Relaxed structures: BaMg2Si2O7

A uniaxial stress strained BaMg2Si2O7 along [100]. Positive strain is tensile. The atoms and the rest of the lattice relaxed, so that the only stress is the imposed one.

BaMg2Si2O7 (C2/c), relaxed in r2SCAN+D3(BJ)-ATM+SOC:
{"group": "C2/c", "cell": {"a": 7.199, "b": 12.629, "c": 13.73, "beta": 90.23}, "sites": [["Ba", "8f", 0.1974, 0.0188, 0.1202], ["Mg", "4e", 0, 0.2294, 0.25], ["Mg", "4e", 0, 0.2308, 0.75], ["Mg", "8f", 0.0395, 0.2347, 0.5101], ["O", "8f", 0.0068, 0.3207, 0.8652], ["O", "8f", 0.0776, 0.272, 0.1131], ["O", "8f", 0.0882, 0.482, 0.1201], ["O", "8f", 0.1128, 0.1149, 0.9391], ["O", "8f", 0.17, 0.114, 0.2962], ["O", "8f", 0.2252, 0.1428, 0.7526], ["O", "8f", 0.2472, 0.3609, 0.5136], ["Si", "8f", 0.1749, 0.3965, 0.6204], ["Si", "8f", 0.2134, 0.3723, 0.134]]}

BaMg2Si2O7 (C2/c), -2% uniaxial strain along [100], relaxed in r2SCAN:
{"group": "C2/c", "cell": {"a": 7.099, "b": 12.704, "c": 13.869, "beta": 90.26}, "sites": [["Ba", "8f", 0.1937, 0.0178, 0.1208], ["Mg", "4e", 0, 0.2306, 0.25], ["Mg", "4e", 0, 0.232, 0.75], ["Mg", "8f", 0.038, 0.235, 0.5105], ["O", "8f", 0.0094, 0.3199, 0.8653], ["O", "8f", 0.073, 0.2736, 0.1132], ["O", "8f", 0.0857, 0.4831, 0.1209], ["O", "8f", 0.1146, 0.1147, 0.9398], ["O", "8f", 0.1706, 0.1143, 0.2957], ["O", "8f", 0.226, 0.1425, 0.7541], ["O", "8f", 0.2481, 0.3613, 0.5151], ["Si", "8f", 0.174, 0.3961, 0.6208], ["Si", "8f", 0.2108, 0.3731, 0.1338]]}

BaMg2Si2O7 (C2/c), -2% uniaxial strain along [100], relaxed in PBEsol:
{"group": "C2/c", "cell": {"a": 7.077, "b": 12.685, "c": 13.846, "beta": 90.25}, "sites": [["Ba", "8f", 0.1928, 0.0177, 0.1211], ["Mg", "4e", 0, 0.2299, 0.25], ["Mg", "4e", 0, 0.232, 0.75], ["Mg", "8f", 0.0375, 0.2344, 0.5107], ["O", "8f", 0.0118, 0.3201, 0.8656], ["O", "8f", 0.0758, 0.2714, 0.1132], ["O", "8f", 0.0805, 0.4821, 0.1206], ["O", "8f", 0.1125, 0.1123, 0.9391], ["O", "8f", 0.1699, 0.1122, 0.2958], ["O", "8f", 0.2276, 0.1421, 0.7524], ["O", "8f", 0.2466, 0.362, 0.5137], ["Si", "8f", 0.1727, 0.397, 0.6203], ["Si", "8f", 0.2108, 0.3732, 0.1343]]}

BaMg2Si2O7 (C2/c), -2% uniaxial strain along [100], relaxed in r2SCAN+D3(BJ)-ATM+SOC:
{"group": "C2/c", "cell": {"a": 7.056, "b": 12.654, "c": 13.844, "beta": 90.27}, "sites": [["Ba", "8f", 0.192, 0.0187, 0.1206], ["Mg", "4e", 0, 0.2308, 0.25], ["Mg", "4e", 0, 0.232, 0.75], ["Mg", "8f", 0.0383, 0.2347, 0.511], ["O", "8f", 0.0111, 0.32, 0.8652], ["O", "8f", 0.0738, 0.272, 0.1126], ["O", "8f", 0.083, 0.4824, 0.1208], ["O", "8f", 0.1135, 0.1141, 0.9386], ["O", "8f", 0.1705, 0.1135, 0.2958], ["O", "8f", 0.2288, 0.1433, 0.7533], ["O", "8f", 0.2471, 0.3617, 0.5148], ["Si", "8f", 0.1728, 0.3966, 0.6207], ["Si", "8f", 0.2098, 0.3726, 0.1341]]}

BaMg2Si2O7 (C2/c), -1% uniaxial strain along [100], relaxed in r2SCAN:
{"group": "C2/c", "cell": {"a": 7.171, "b": 12.694, "c": 13.812, "beta": 90.23}, "sites": [["Ba", "8f", 0.1965, 0.0178, 0.1206], ["Mg", "4e", 0, 0.23, 0.25], ["Mg", "4e", 0, 0.2315, 0.75], ["Mg", "8f", 0.0386, 0.235, 0.51], ["O", "8f", 0.0071, 0.3202, 0.8653], ["O", "8f", 0.0748, 0.2737, 0.1135], ["O", "8f", 0.0883, 0.483, 0.1206], ["O", "8f", 0.1145, 0.1152, 0.9402], ["O", "8f", 0.1704, 0.1147, 0.2957], ["O", "8f", 0.2241, 0.1422, 0.7538], ["O", "8f", 0.2483, 0.3609, 0.5145], ["Si", "8f", 0.1751, 0.3959, 0.6207], ["Si", "8f", 0.2125, 0.373, 0.1337]]}

BaMg2Si2O7 (C2/c), -1% uniaxial strain along [100], relaxed in PBEsol:
{"group": "C2/c", "cell": {"a": 7.149, "b": 12.674, "c": 13.788, "beta": 90.22}, "sites": [["Ba", "8f", 0.1956, 0.0177, 0.1208], ["Mg", "4e", 0, 0.2292, 0.25], ["Mg", "4e", 0, 0.2314, 0.75], ["Mg", "8f", 0.0381, 0.2344, 0.5102], ["O", "8f", 0.0097, 0.3204, 0.8656], ["O", "8f", 0.0776, 0.2716, 0.1135], ["O", "8f", 0.0831, 0.482, 0.1203], ["O", "8f", 0.1123, 0.1128, 0.9395], ["O", "8f", 0.1699, 0.1126, 0.2958], ["O", "8f", 0.2256, 0.1417, 0.7521], ["O", "8f", 0.2468, 0.3616, 0.5131], ["Si", "8f", 0.1737, 0.3969, 0.6203], ["Si", "8f", 0.2126, 0.3731, 0.1342]]}

BaMg2Si2O7 (C2/c), -1% uniaxial strain along [100], relaxed in r2SCAN+D3(BJ)-ATM+SOC:
{"group": "C2/c", "cell": {"a": 7.128, "b": 12.641, "c": 13.786, "beta": 90.24}, "sites": [["Ba", "8f", 0.1948, 0.0187, 0.1204], ["Mg", "4e", 0, 0.2301, 0.25], ["Mg", "4e", 0, 0.2314, 0.75], ["Mg", "8f", 0.0389, 0.2347, 0.5106], ["O", "8f", 0.0089, 0.3204, 0.8652], ["O", "8f", 0.0758, 0.272, 0.1129], ["O", "8f", 0.0856, 0.4822, 0.1205], ["O", "8f", 0.1131, 0.1145, 0.9388], ["O", "8f", 0.1702, 0.1137, 0.296], ["O", "8f", 0.227, 0.1431, 0.7529], ["O", "8f", 0.2471, 0.3613, 0.5142], ["Si", "8f", 0.1739, 0.3966, 0.6206], ["Si", "8f", 0.2117, 0.3724, 0.1341]]}

BaMg2Si2O7 (C2/c), +1% uniaxial strain along [100], relaxed in r2SCAN:
{"group": "C2/c", "cell": {"a": 7.316, "b": 12.686, "c": 13.701, "beta": 90.19}, "sites": [["Ba", "8f", 0.2029, 0.0179, 0.1202], ["Mg", "4e", 0, 0.2287, 0.25], ["Mg", "4e", 0, 0.2303, 0.75], ["Mg", "8f", 0.0394, 0.235, 0.5089], ["O", "8f", 0.0028, 0.3206, 0.8655], ["O", "8f", 0.0771, 0.2746, 0.1143], ["O", "8f", 0.0938, 0.4831, 0.1202], ["O", "8f", 0.1154, 0.1165, 0.9416], ["O", "8f", 0.1706, 0.1158, 0.2955], ["O", "8f", 0.2197, 0.1413, 0.7535], ["O", "8f", 0.2491, 0.3602, 0.5135], ["Si", "8f", 0.1773, 0.3954, 0.6206], ["Si", "8f", 0.2156, 0.3729, 0.1336]]}

BaMg2Si2O7 (C2/c), +1% uniaxial strain along [100], relaxed in PBEsol:
{"group": "C2/c", "cell": {"a": 7.294, "b": 12.66, "c": 13.678, "beta": 90.22}, "sites": [["Ba", "8f", 0.2017, 0.0178, 0.1202], ["Mg", "4e", 0, 0.2279, 0.25], ["Mg", "4e", 0, 0.2303, 0.75], ["Mg", "8f", 0.0391, 0.2344, 0.5091], ["O", "8f", 0.0055, 0.3209, 0.8658], ["O", "8f", 0.0801, 0.2722, 0.1142], ["O", "8f", 0.0885, 0.4819, 0.1197], ["O", "8f", 0.1131, 0.1141, 0.9408], ["O", "8f", 0.1705, 0.1137, 0.2954], ["O", "8f", 0.2213, 0.1408, 0.7517], ["O", "8f", 0.2477, 0.3609, 0.5123], ["Si", "8f", 0.1758, 0.3965, 0.6202], ["Si", "8f", 0.2157, 0.3729, 0.1341]]}

BaMg2Si2O7 (C2/c), +1% uniaxial strain along [100], relaxed in r2SCAN+D3(BJ)-ATM+SOC:
{"group": "C2/c", "cell": {"a": 7.272, "b": 12.623, "c": 13.675, "beta": 90.21}, "sites": [["Ba", "8f", 0.2004, 0.0189, 0.12], ["Mg", "4e", 0, 0.2288, 0.25], ["Mg", "4e", 0, 0.2303, 0.75], ["Mg", "8f", 0.04, 0.2347, 0.5096], ["O", "8f", 0.0047, 0.321, 0.8653], ["O", "8f", 0.0789, 0.2724, 0.1135], ["O", "8f", 0.0909, 0.482, 0.1199], ["O", "8f", 0.1131, 0.1156, 0.9397], ["O", "8f", 0.1702, 0.1145, 0.2961], ["O", "8f", 0.2231, 0.1424, 0.7524], ["O", "8f", 0.2476, 0.3606, 0.5131], ["Si", "8f", 0.176, 0.3963, 0.6204], ["Si", "8f", 0.215, 0.3722, 0.134]]}

BaMg2Si2O7 (C2/c), +2% uniaxial strain along [100], relaxed in r2SCAN:
{"group": "C2/c", "cell": {"a": 7.389, "b": 12.686, "c": 13.648, "beta": 90.19}, "sites": [["Ba", "8f", 0.2065, 0.018, 0.6201], ["Mg", "4e", 0, 0.2281, 0.75], ["Mg", "4e", 0, 0.2298, 0.25], ["Mg", "8f", 0.0396, 0.2349, 0.0083], ["O", "8f", 0.0006, 0.3207, 0.3656], ["O", "8f", 0.0777, 0.2753, 0.6148], ["O", "8f", 0.0965, 0.4833, 0.62], ["O", "8f", 0.1165, 0.1174, 0.4427], ["O", "8f", 0.171, 0.1165, 0.7953], ["O", "8f", 0.2173, 0.1407, 0.2535], ["O", "8f", 0.2497, 0.3599, 0.013], ["Si", "8f", 0.1784, 0.395, 0.1205], ["Si", "8f", 0.2169, 0.3729, 0.6334]]}

BaMg2Si2O7 (C2/c), +2% uniaxial strain along [100], relaxed in PBEsol:
{"group": "C2/c", "cell": {"a": 7.366, "b": 12.662, "c": 13.623, "beta": 90.19}, "sites": [["Ba", "8f", 0.2058, 0.0179, 0.62], ["Mg", "4e", 0, 0.2274, 0.75], ["Mg", "4e", 0, 0.2296, 0.25], ["Mg", "8f", 0.0393, 0.2343, 0.0085], ["O", "8f", 0.0036, 0.321, 0.3659], ["O", "8f", 0.0807, 0.273, 0.6147], ["O", "8f", 0.0912, 0.4822, 0.6196], ["O", "8f", 0.1141, 0.1148, 0.4418], ["O", "8f", 0.1711, 0.1145, 0.7951], ["O", "8f", 0.219, 0.1401, 0.2517], ["O", "8f", 0.2481, 0.3605, 0.0117], ["Si", "8f", 0.1768, 0.396, 0.1202], ["Si", "8f", 0.217, 0.373, 0.6339]]}

BaMg2Si2O7 (C2/c), +2% uniaxial strain along [100], relaxed in r2SCAN+D3(BJ)-ATM+SOC:
{"group": "C2/c", "cell": {"a": 7.344, "b": 12.621, "c": 13.622, "beta": 90.19}, "sites": [["Ba", "8f", 0.2038, 0.019, 0.6198], ["Mg", "4e", 0, 0.2282, 0.75], ["Mg", "4e", 0, 0.2297, 0.25], ["Mg", "8f", 0.0403, 0.2347, 0.009], ["O", "8f", 0.0026, 0.3211, 0.3654], ["O", "8f", 0.0797, 0.273, 0.614], ["O", "8f", 0.0937, 0.4821, 0.6197], ["O", "8f", 0.1139, 0.1163, 0.4407], ["O", "8f", 0.1704, 0.1152, 0.7959], ["O", "8f", 0.2207, 0.1419, 0.2523], ["O", "8f", 0.248, 0.3602, 0.0126], ["Si", "8f", 0.1771, 0.3959, 0.1204], ["Si", "8f", 0.2164, 0.3722, 0.6339]]}

BaMg2Si2O7 (C2/c), +2% uniaxial strain along [100], other dimensions held, relaxed in r2SCAN:
{"group": "C2/c", "cell": {"a": 7.389, "b": 12.688, "c": 13.755, "beta": 90.22}, "sites": [["Ba", "8f", 0.2065, 0.0174, 0.6204], ["Mg", "4e", 0, 0.2282, 0.75], ["Mg", "4e", 0, 0.2303, 0.25], ["Mg", "8f", 0.0389, 0.235, 0.0082], ["O", "8f", 0.0001, 0.3201, 0.1342], ["O", "8f", 0.0761, 0.2757, 0.6151], ["O", "8f", 0.0965, 0.4836, 0.6203], ["O", "8f", 0.1184, 0.1177, 0.4435], ["O", "8f", 0.1716, 0.1168, 0.795], ["O", "8f", 0.2165, 0.1404, 0.2549], ["O", "8f", 0.2492, 0.1399, 0.986], ["Si", "8f", 0.179, 0.3947, 0.1208], ["Si", "8f", 0.2165, 0.373, 0.633]]}

BaMg2Si2O7 (C2/c), +2% uniaxial strain along [100], other dimensions held, relaxed in PBEsol:
{"group": "C2/c", "cell": {"a": 7.366, "b": 12.665, "c": 13.732, "beta": 90.21}, "sites": [["Ba", "8f", 0.2059, 0.0172, 0.6204], ["Mg", "4e", 0, 0.2275, 0.75], ["Mg", "4e", 0, 0.2301, 0.25], ["Mg", "8f", 0.0386, 0.2344, 0.0084], ["O", "8f", 0.0028, 0.3203, 0.3661], ["O", "8f", 0.079, 0.2734, 0.615], ["O", "8f", 0.0912, 0.4826, 0.62], ["O", "8f", 0.1159, 0.1151, 0.4426], ["O", "8f", 0.1716, 0.1148, 0.7948], ["O", "8f", 0.2183, 0.1399, 0.2531], ["O", "8f", 0.2492, 0.3608, 0.0127], ["Si", "8f", 0.1774, 0.3957, 0.1205], ["Si", "8f", 0.2166, 0.373, 0.6336]]}

BaMg2Si2O7 (C2/c), +2% uniaxial strain along [100], other dimensions held, relaxed in r2SCAN+D3(BJ)-ATM+SOC:
{"group": "C2/c", "cell": {"a": 7.344, "b": 12.631, "c": 13.731, "beta": 90.22}, "sites": [["Ba", "8f", 0.2038, 0.0183, 0.6202], ["Mg", "4e", 0, 0.2284, 0.75], ["Mg", "4e", 0, 0.2303, 0.25], ["Mg", "8f", 0.0396, 0.2349, 0.0088], ["O", "8f", 0.0018, 0.3205, 0.3656], ["O", "8f", 0.0779, 0.2736, 0.6143], ["O", "8f", 0.0938, 0.4826, 0.6201], ["O", "8f", 0.1157, 0.1167, 0.4415], ["O", "8f", 0.1709, 0.1156, 0.7956], ["O", "8f", 0.2197, 0.1416, 0.2537], ["O", "8f", 0.2492, 0.3604, 0.0136], ["Si", "8f", 0.1777, 0.3956, 0.1206], ["Si", "8f", 0.2161, 0.3723, 0.6335]]}
